Orthorhombic NbCo2Al8 from first principles

This crystal was built from NbIr2Al8 (Immm) by replacing Ir by Co.

Structure relaxed by r2SCAN in our DFT code. Relaxed separately: the hybrid HSE06 (our DFT code), PBEsol (our DFT code) and the machine-learned potential PET-OMat-S.

Computing times, on virtual CPUs of a shared AMD EPYC server
Method | k-points | One run
r2SCAN (our DFT code) | 9×9×9 | 1.8 min on 1 CPU
r2SCAN (VASP) | 9×9×9 | not given
PBEsol (our DFT code) | 9×9×9 | 64 s on 1 CPU
r2SCAN+rVV10 (our DFT code) | 9×9×9 | 70 s on 1 CPU
MS-B86bl (VASP) | 9×9×9 | not given
HSE06 (our DFT code) | 9×9×9 | 50 s on 12 CPUs
PET-OMat-S | n/a | under 1 s on 1 CPU
One run is the wall time to compute the 11-atom cell from scratch, at fixed geometry with those k-points, plus any analysis of its bands, orbitals and charges, which differs between methods.

The properties listed below are for a state with no moment on Co. HSE06 tends to make a metal's bands too wide and its moments too large, so a GGA is often nearer to measurement. The density of states is a broadened average over interpolated bands, and can be 20% or more from the value at the Fermi level itself.

The crystal is orthorhombic (Immm). Its primitive cell in extended XYZ format, in Å:
11
Lattice="3.8363 0 0 -1.9182 3.6598 5.6845 1.9182 -3.6598 5.6845" pbc="T T T"
Al 0 1.371 5.684
Al 3.836 -1.371 5.684
Al 1.918 0 1.833
Al 1.918 0 9.536
Al 1.918 -1.607 7.54
Al 1.918 1.607 3.829
Al 1.918 1.607 7.54
Al 1.918 -1.607 3.829
Nb 0 0 0
Co 0 0 3.373
Co 0 0 7.996

At 0 K, PBEsol finds no imaginary vibration at the zone centre.

Property | r2SCAN | HSE06 | PBEsol | PET-OMat-S
Formation energy (eV/atom) | −0.380 | −0.340 | −0.392 | −0.390
Volume per atom (Å³) | 14.51 | 14.44 | 14.46 | 14.77
Bulk modulus (GPa) | n/a | n/a | n/a | 122
Density of states within 0.4 eV of E_F (states/eV per atom) | 0.21 | 0.14 | 0.24 | n/a
Highest phonon at Γ (cm⁻¹) | n/a | n/a | 437 | 429

It has no band gap in r2SCAN. It has none in HSE06 either.